Relaxed structures: Hf2Co12Si7

One point defect at a time was put into Hf2Co12Si7: Co vacancy (11-fold site); Co vacancy (9-fold site); Hf vacancy (18-fold site). The perfect cell has 42 atoms. Its lattice was held, and the atoms relaxed.

Hf2Co12Si7 (P-6), relaxed in r2SCAN:
{"group": "P-6", "cell": {"a": 8.955, "c": 3.54}, "sites": [["Co", "3j", 0.1043, 0.7117, 0], ["Co", "3j", 0.3876, 0.1813, 0], ["Co", "3k", 0.0475, 0.2791, 0.5], ["Co", "3k", 0.5365, 0.4413, 0.5], ["Hf", "1a", 0, 0, 0], ["Hf", "1d", "1/3", "2/3", 0.5], ["Si", "1e", "2/3", "1/3", 0], ["Si", "3j", 0.0708, 0.4492, 0], ["Si", "3k", 0.2596, 0.2194, 0.5]]}

Hf2Co12Si7 (P-6), relaxed in PBEsol:
{"group": "P-6", "cell": {"a": 8.935, "c": 3.532}, "sites": [["Co", "3j", 0.1059, 0.7127, 0], ["Co", "3j", 0.3871, 0.1814, 0], ["Co", "3k", 0.0468, 0.2785, 0.5], ["Co", "3k", 0.5389, 0.4403, 0.5], ["Hf", "1a", 0, 0, 0], ["Hf", "1d", "1/3", "2/3", 0.5], ["Si", "1e", "2/3", "1/3", 0], ["Si", "3j", 0.0697, 0.4497, 0], ["Si", "3k", 0.2599, 0.2203, 0.5]]}

A neutral Co vacancy (11-fold site) in Hf2Co12Si7 (P-6), 42-atom cell, spin-polarized, relaxed in r2SCAN (doubtful: the cells may be in different spin or electronic states, so their differences needn't come from the stated change):
41
Lattice="0 0 7.0795 8.9545 0 0 -4.4773 7.7549 0" pbc="T T T"
Co 6.235 1.434 0
Si 4.267 2.487 0
Co -0.804 3.043 0
Si 1.474 3.391 0
Co 4.601 4.691 0
Si -2.131 4.832 0
Co 2.263 5.495 0
Co -1.437 7 0
Si 0.771 7.207 0
Hf 4.432 7.745 0
Si 2.17 0.394 1.682
Co 4.408 0.903 1.782
Si 7.592 1.709 1.761
Co 0.818 2.183 1.765
Co 5.933 3.354 1.765
Co 3.067 3.475 1.782
Hf 0.039 5.159 1.754
Si 3.692 5.725 1.766
Co -2.985 5.976 1.76
Co 2.192 7.38 1.766
Hf 0.029 0.001 3.54
Co 6.301 1.384 3.54
Co 2.527 1.597 3.54
Si 4.472 2.581 3.54
Co -0.847 3.047 3.54
Si 1.372 3.488 3.54
Co 4.625 4.767 3.54
Si -2.123 4.854 3.54
Co 2.271 5.515 3.54
Co -1.441 6.998 3.54
Si 0.773 7.182 3.54
Co 4.408 0.903 5.297
Si 7.592 1.709 5.319
Co 0.818 2.183 5.314
Co 5.933 3.354 5.314
Co 3.067 3.475 5.297
Hf 0.039 5.159 5.326
Si 3.692 5.725 5.314
Co -2.985 5.976 5.32
Co 2.192 7.38 5.314
Si 2.17 0.394 5.398

A neutral Co vacancy (11-fold site) in Hf2Co12Si7 (P-6), 42-atom cell, spin-polarized, relaxed in PBEsol (doubtful):
41
Lattice="0 0 7.0634 8.9351 0 0 -4.4676 7.738 0" pbc="T T T"
Hf 8.929 0.003 0
Co 6.208 1.446 0
Si 4.226 2.465 0
Co -0.787 3.027 0
Si 1.506 3.282 0
Co 4.584 4.677 0
Si -2.143 4.798 0
Co 2.241 5.453 0
Co -1.435 6.948 0
Si 0.752 7.196 0
Si 2.17 0.423 1.648
Hf 0.03 5.122 1.737
Co 4.387 0.846 1.809
Si 7.569 1.703 1.754
Co 0.794 2.166 1.801
Co 6.051 3.409 1.776
Co 3.017 3.506 1.778
Si 3.677 5.712 1.753
Co -2.997 5.98 1.76
Co 2.177 7.362 1.753
Hf 0.047 0.005 3.532
Co 6.301 1.386 3.532
Co 2.515 1.593 3.532
Si 4.478 2.584 3.532
Co -0.844 3.072 3.532
Si 1.381 3.495 3.532
Si -2.13 4.844 3.532
Co 4.6 4.764 3.532
Co 2.258 5.519 3.532
Co -1.446 6.977 3.532
Si 0.755 7.18 3.532
Co 4.387 0.846 5.254
Si 7.569 1.703 5.309
Co 0.794 2.166 5.262
Co 6.051 3.409 5.288
Co 3.017 3.506 5.286
Hf 0.03 5.122 5.326
Si 3.677 5.712 5.31
Co -2.997 5.98 5.303
Co 2.177 7.362 5.311
Si 2.17 0.423 5.416

A neutral Co vacancy (9-fold site) in Hf2Co12Si7 (P-6), 42-atom cell, spin-polarized, relaxed in PBEsol (doubtful):
41
Lattice="0 0 7.0634 8.9351 0 0 -4.4676 7.738 0" pbc="T T T"
Co 6.287 1.399 0.006
Si 4.465 2.571 0.044
Co -0.825 3.07 0.006
Co 2.26 5.512 0.027
Co 2.532 1.569 0.055
Si -2.197 4.864 0.097
Si 2.103 0.138 1.766
Co 4.357 0.684 1.766
Si 7.598 1.713 1.766
Co 0.838 2.125 1.766
Co 6.088 3.407 1.766
Co 2.948 3.582 1.766
Hf 0.03 5.167 1.766
Si 3.798 5.73 1.766
Co 2.221 7.359 1.766
Si -2.197 4.864 3.435
Co 6.287 1.399 3.525
Co 2.532 1.569 3.477
Si 4.465 2.571 3.488
Co -0.825 3.07 3.525
Si 1.386 3.477 3.533
Co 2.26 5.512 3.504
Si 0.775 7.19 3.547
Hf 8.918 0.02 3.569
Co 4.559 4.73 3.561
Co -1.411 6.925 3.555
Si 2.167 0.339 5.298
Co 4.402 0.884 5.298
Si 7.574 1.74 5.298
Co 0.814 2.155 5.298
Co 6.061 3.43 5.298
Co 2.958 3.512 5.298
Hf -0.047 5.141 5.298
Si 3.642 5.718 5.298
Co -3.009 5.955 5.298
Co 2.191 7.385 5.298
Hf 8.918 0.02 7.026
Co 4.559 4.73 7.034
Co -1.411 6.925 7.04
Si 0.775 7.19 7.048
Si 1.386 3.477 7.062

A neutral Hf vacancy (18-fold site) in Hf2Co12Si7 (P-6), 42-atom cell, spin-polarized, relaxed in r2SCAN (doubtful):
{"group": "P-6", "cell": {"a": 8.955, "c": 7.08}, "sites": [["Co", "3j", 0.1021, 0.7115, 0], ["Co", "3j", 0.3878, 0.1812, 0], ["Co", "3k", 0.1006, 0.7116, 0.5], ["Co", "3k", 0.3856, 0.1786, 0.5], ["Co", "6l", 0.0516, 0.2872, 0.2517], ["Co", "6l", 0.5433, 0.4301, 0.2502], ["Hf", "1b", 0, 0, 0.5], ["Hf", "2h", "1/3", "2/3", 0.2506], ["Si", "1e", "2/3", "1/3", 0], ["Si", "1f", "2/3", "1/3", 0.5], ["Si", "3j", 0.0701, 0.4492, 0], ["Si", "3k", 0.0722, 0.4518, 0.5], ["Si", "6l", 0.2502, 0.2086, 0.2449]]}

A neutral Hf vacancy (18-fold site) in Hf2Co12Si7 (P-6), 42-atom cell, spin-polarized, relaxed in PBEsol (doubtful):
{"group": "P-6", "cell": {"a": 8.935, "c": 7.063}, "sites": [["Co", "3j", 0.1054, 0.7135, 0], ["Co", "3j", 0.3884, 0.1801, 0], ["Co", "3k", 0.1042, 0.7154, 0.5], ["Co", "3k", 0.3848, 0.1807, 0.5], ["Co", "6l", 0.0508, 0.2872, 0.2542], ["Co", "6l", 0.5383, 0.4324, 0.2508], ["Hf", "1b", 0, 0, 0.5], ["Hf", "2h", "1/3", "2/3", 0.2514], ["Si", "1e", "2/3", "1/3", 0], ["Si", "1f", "2/3", "1/3", 0.5], ["Si", "3j", 0.0687, 0.4505, 0], ["Si", "3k", 0.0677, 0.4528, 0.5], ["Si", "6l", 0.25, 0.2092, 0.2428]]}
